Relaxed structures: HfTiO4

Biaxial strain was applied to HfTiO4 in the (001) plane. Positive strain is tensile. Indices refer to the conventional cell of the ordered crystal (P21212). The atoms and the rest of the lattice relaxed, so that the only stress is the imposed one.

HfTiO4 (P21212), relaxed in PBE (VASP):
{"group": "P2_12_12", "cell": {"a": 4.732, "b": 5.114, "c": 5.677}, "sites": [["Hf", "2a", 0, 0, 0.5818], ["O", "4c", 0.2195, 0.6609, 0.6446], ["O", "4c", 0.2343, 0.174, 0.8755], ["Ti", "2b", 0, 0.5, 0.9264]]}

HfTiO4 (P21212), -1% biaxial strain in the (001) plane, relaxed in PBE (VASP):
{"group": "P2_12_12", "cell": {"a": 4.685, "b": 5.063, "c": 5.737}, "sites": [["Hf", "2a", 0, 0, 0.5824], ["O", "4c", 0.2222, 0.6601, 0.6459], ["O", "4c", 0.235, 0.1735, 0.8751], ["Ti", "2b", 0, 0.5, 0.9266]]}

HfTiO4 (P21212), -2% biaxial strain in the (001) plane, relaxed in PBE (VASP):
{"group": "P2_12_12", "cell": {"a": 4.637, "b": 5.012, "c": 5.798}, "sites": [["Hf", "2a", 0, 0, 0.583], ["O", "4c", 0.225, 0.6591, 0.6471], ["O", "4c", 0.2358, 0.173, 0.8747], ["Ti", "2b", 0, 0.5, 0.9267]]}

HfTiO4 (P21212), -3% biaxial strain in the (001) plane, relaxed in PBE (VASP):
{"group": "P2_12_12", "cell": {"a": 4.59, "b": 4.961, "c": 5.863}, "sites": [["Hf", "2a", 0, 0, 0.5837], ["O", "4c", 0.2278, 0.658, 0.6481], ["O", "4c", 0.2366, 0.1721, 0.8744], ["Ti", "2b", 0, 0.5, 0.9266]]}

HfTiO4 (P21212), -3% biaxial strain in the (001) plane, other dimensions held, relaxed in PBE (VASP):
{"group": "P2_12_12", "cell": {"a": 4.59, "b": 4.961, "c": 5.677}, "sites": [["Hf", "2a", 0, 0, 0.5811], ["O", "4c", 0.2266, 0.6609, 0.6521], ["O", "4c", 0.2387, 0.1761, 0.87], ["Ti", "2b", 0, 0.5, 0.9287]]}
